Relaxed structures: Zr2Co

In Zr2Co, every Zr atom was replaced by Ti, Hf or Ta. Each began in the structure of Zr2Co, and the atoms and the lattice relaxed within its symmetry.

Zr2Co (I4/mcm), relaxed in SCAN+rVV10 (VASP):
{"group": "I4/mcm", "cell": {"a": 6.267, "c": 5.529}, "sites": [["Co", "4a", 0, 0, 0.25], ["Zr", "8h", 0.1748, 0.3252, 0]]}

Ti2Co (I4/mcm), relaxed in SCAN+rVV10 (VASP):
{"group": "I4/mcm", "cell": {"a": 5.818, "c": 5.153}, "sites": [["Co", "4a", 0, 0, 0.25], ["Ti", "8h", 0.1744, 0.3256, 0]]}

Ti2Co (I4/mcm), held on the lattice of Zr2Co, relaxed in r2SCAN (our DFT code):
{"group": "I4/mcm", "cell": {"a": 6.296, "c": 5.566}, "sites": [["Co", "4a", 0, 0, 0.25], ["Ti", "8h", 0.1855, 0.3145, 0]]}

Ti2Co (I4/mcm), held on the lattice of Zr2Co, relaxed in PBEsol (our DFT code):
{"group": "I4/mcm", "cell": {"a": 6.264, "c": 5.392}, "sites": [["Co", "4a", 0, 0, 0.25], ["Ti", "8h", 0.1829, 0.3171, 0]]}

Ti2Co (I4/mcm), held on the lattice of Zr2Co, relaxed in SCAN+rVV10 (VASP):
{"group": "I4/mcm", "cell": {"a": 6.267, "c": 5.529}, "sites": [["Co", "4a", 0, 0, 0.25], ["Ti", "8h", 0.1835, 0.3165, 0]]}

Ti2Co (I4/mcm), held on the lattice of Zr2Co, relaxed in HSE06 (our DFT code):
{"group": "I4/mcm", "cell": {"a": 6.244, "c": 5.628}, "sites": [["Co", "4a", 0, 0, 0.25], ["Ti", "8h", 0.1892, 0.3108, 0]]}
